Relaxed structures: TiTaNbC3

One point defect at a time was put into TiTaNbC3: C vacancy (next to 1 Nb, 1 Ta and 4 Ti); C vacancy (next to 1 Nb, 4 Ta and 1 Ti); Ti vacancy. The perfect cell has 30 atoms. Its lattice was held, and the atoms relaxed.

A neutral C vacancy (next to 1 Nb, 4 Ta and 1 Ti) in TiTaNbC3 (I4mm), 30-atom cell, relaxed in LDA (GPAW):
{"group": "I4", "cell": {"a": 6.916, "c": 13.091}, "sites": [["C", "2a", 0, 0, 0.4323], ["C", "2a", 0, 0, 0.7702], ["C", "8c", 0.0991, 0.3021, 0.5979], ["C", "8c", 0.0994, 0.2982, 0.9342], ["C", "8c", 0.1002, 0.2992, 0.2679], ["Nb", "2a", 0, 0, 0.2749], ["Nb", "8c", 0.1031, 0.303, 0.7699], ["Ta", "2a", 0, 0, 0.5973], ["Ta", "8c", 0.1072, 0.3105, 0.0977], ["Ti", "2a", 0, 0, 0.9268], ["Ti", "8c", 0.1029, 0.3026, 0.4325]]}
